Relaxed structures: NbSi2

In NbSi2, every Si atom was replaced by Ge or As. Each began in the structure of NbSi2, and the atoms and the lattice relaxed within its symmetry.

NbAs2 (I4/mmm), relaxed in PBE:
{"group": "I4/mmm", "cell": {"a": 3.442, "c": 8.584}, "sites": [["As", "4e", 0, 0, 0.3388], ["Nb", "2a", 0, 0, 0]]}

NbAs2 (I4/mmm), held on the lattice of NbSi2, relaxed in PBE:
{"group": "I4/mmm", "cell": {"a": 3.283, "c": 8.258}, "sites": [["As", "4e", 0, 0, 0.3357], ["Nb", "2a", 0, 0, 0]]}
